Crystal record: AlGaNSb (Pc)

This crystal was built from Ga2NP (P3m1; itself made from GaP by substitution) by making a 2 + 2 superlattice of Ga and Al (11-20) planes, then replacing P by Sb.

How was it computed?
The geometry is from PBE (Quantum ESPRESSO, 50 Ry cutoff) under symmetry constraints.

Computing times, on virtual CPUs of a shared server
Method | k-points | One run
PBE (Quantum ESPRESSO) | 6×5×5 | 5.3 min on 16 CPUs
SCAN (GPAW) | 6×5×5 | not given
One run is the wall time to compute the 16-atom cell from scratch, at fixed geometry with those k-points, plus any analysis of its bands, orbitals and charges, which differs between methods.

An atom moved by 1.3 Å as the cell relaxed, so its bonds may not be those that it was built with. A machine-learned potential finds that this structure, once disturbed, distorts and gains at least 9 meV per atom. The density of states is a broadened average over interpolated bands, and can be 20% or more from the value at the Fermi level itself.

Where are the atoms?
The crystal is monoclinic (Pc). Its primitive cell in fractional coordinates:
a, b, c = 6.575, 5.735, 7.904 Å; α, β, γ = 90°, 90°, 90.71°
N 0.1702 0.1382 0.1229
N 0.1504 0.9419 0.4949
N 0.1702 0.6382 0.1271
N 0.1504 0.4419 0.7551
Sb 0.6573 0.313 0.0305
Sb 0.6466 0.3938 0.4651
Sb 0.6573 0.813 0.2195
Sb 0.6466 0.8938 0.7849
Al 0.2786 0.8906 0.9918
Al 0.2786 0.3906 0.2582
Al 0.0621 0.3875 0.9815
Al 0.0621 0.8875 0.2685
Ga 0.4528 0.9605 0.4912
Ga 0.4528 0.4605 0.7588
Ga 0.0861 0.3079 0.5281
Ga 0.0861 0.8079 0.7219

What does the calculation predict?
Formation energy (eV/atom): PBE gives −0.261
Volume per atom (Å³): PBE gives 18.63
Density of states within 0.4 eV of E_F (states/eV per atom): PBE gives 0.13

It has no band gap in PBE. The machine-learned potential PET-MAD-S 1.6 has no result, as it relaxes the crystal to another structure.